Relaxed structures: Mg3Bi2

In Mg3Bi2, every Bi atom was replaced by As or Sb. Each began in the structure of Mg3Bi2, and the atoms and the lattice relaxed within its symmetry.

Mg3Bi2 (P-3m1), relaxed in AM05 (VASP):
{"group": "P-3m1", "cell": {"a": 4.67, "c": 7.328}, "sites": [["Bi", "2d", "1/3", "2/3", 0.2182], ["Mg", "1a", 0, 0, 0], ["Mg", "2d", "1/3", "2/3", 0.6284]]}

Mg3As2 (P-3m1), relaxed in AM05 (VASP):
{"group": "P-3m1", "cell": {"a": 4.266, "c": 6.682}, "sites": [["As", "2d", "1/3", "2/3", 0.2289], ["Mg", "1a", 0, 0, 0], ["Mg", "2d", "1/3", "2/3", 0.642]]}

Mg3As2 (P-3m1), relaxed in PBE (SIESTA):
{"group": "P-3m1", "cell": {"a": 4.325, "c": 6.782}, "sites": [["As", "2d", "1/3", "2/3", 0.2296], ["Mg", "1a", 0, 0, 0], ["Mg", "2d", "1/3", "2/3", 0.6415]]}

Mg3Sb2 (P-3m1), relaxed in PBEsol (GPAW):
{"group": "P-3m1", "cell": {"a": 4.544, "c": 7.163}, "sites": [["Mg", "1a", 0, 0, 0], ["Mg", "2d", "1/3", "2/3", 0.6327], ["Sb", "2d", "1/3", "2/3", 0.224]]}

Mg3Sb2 (P-3m1), relaxed in AM05 (VASP):
{"group": "P-3m1", "cell": {"a": 4.563, "c": 7.18}, "sites": [["Mg", "1a", 0, 0, 0], ["Mg", "2d", "1/3", "2/3", 0.6326], ["Sb", "2d", "1/3", "2/3", 0.2236]]}

Mg3Sb2 (P-3m1), held on the lattice of Mg3Bi2, relaxed in PBEsol (GPAW):
{"group": "P-3m1", "cell": {"a": 4.656, "c": 7.328}, "sites": [["Mg", "1a", 0, 0, 0], ["Mg", "2d", "1/3", "2/3", 0.6341], ["Sb", "2d", "1/3", "2/3", 0.2279]]}

Mg3Sb2 (P-3m1), held on the lattice of Mg3Bi2, relaxed in AM05 (VASP):
{"group": "P-3m1", "cell": {"a": 4.669, "c": 7.325}, "sites": [["Mg", "1a", 0, 0, 0], ["Mg", "2d", "1/3", "2/3", 0.6339], ["Sb", "2d", "1/3", "2/3", 0.2272]]}

Mg3Sb2 (P-3m1), held on the lattice of Mg3Bi2, relaxed in PBE (SIESTA):
{"group": "P-3m1", "cell": {"a": 4.739, "c": 7.484}, "sites": [["Mg", "1a", 0, 0, 0], ["Mg", "2d", "1/3", "2/3", 0.6326], ["Sb", "2d", "1/3", "2/3", 0.2291]]}
